Crystal record: Bi9Se4S2 (P-1)

This crystal was modelled from As3Se2 (R-3m) by replacing 33.3% of the Se by S in an ordered pattern, then replacing As by Bi.

Method
The geometry is from r2SCAN (VASP, 450 eV cutoff) under symmetry constraints. Values from PBEsol (VASP) and the machine-learned potential PET-OMAD-S follow a separate relaxation.

Computing times, on virtual CPUs of a shared Intel Xeon server
Method | k-points | One run
r2SCAN (VASP) | 5×5×3 | not given
r2SCAN (GPAW) | 5×5×3 | 9.9 min on 8 CPUs
PBEsol (VASP) | 5×5×3 | not given
r2SCAN+rVV10 (VASP) | 5×5×3 | not given
PET-OMAD-S | n/a | under 1 s on 1 CPU
One run is the wall time to compute the 15-atom cell from scratch, at fixed geometry with those k-points, plus any analysis of its bands, orbitals and charges, which differs between methods.

The formation energy's elemental references include the S8 molecule. The density of states is a broadened average over interpolated bands, and can be 20% or more from the value at the Fermi level itself.

Properties
Property | Method and value
Formation energy (eV/atom) | r2SCAN gives −0.203, PBEsol gives −0.193, PET-OMAD-S gives −0.232
Volume per atom (Å³) | r2SCAN gives 31.28, PBEsol gives 28.44, PET-OMAD-S gives 28.44
Bulk modulus (GPa) | PET-OMAD-S gives 46
Density of states within 0.4 eV of E_F (states/eV per atom) | r2SCAN gives 0.37, PBEsol gives 0.38

It has no band gap in r2SCAN, and the states at the Fermi level are mainly Bi p and Se p.

Stability
At 0 K, PET-OMAD-S finds no imaginary vibration in a supercell of 60 atoms.

Structure
The crystal is triclinic (P-1). Its primitive cell in fractional coordinates:
a, b, c = 7.377, 7.155, 10.284 Å; α, β, γ = 81.55°, 84.65°, 117.26°
Bi 0.982 0.0058 0.9976
Bi 0.3513 0.6608 0.0024
Bi 0.6667 0.3333 0
Bi 0.4895 0.13 0.5862
Bi 0.8221 0.8146 0.6187
Bi 0.1433 0.4885 0.5796
Bi 0.8438 0.5367 0.4138
Bi 0.1901 0.1782 0.4204
Bi 0.5112 0.8521 0.3813
S 0.5955 0.6045 0.1496
S 0.7379 0.0622 0.8504
Se 0.9698 0.31 0.1593
Se 0.3205 0.9447 0.1828
Se 0.0129 0.722 0.8172
Se 0.3636 0.3567 0.8407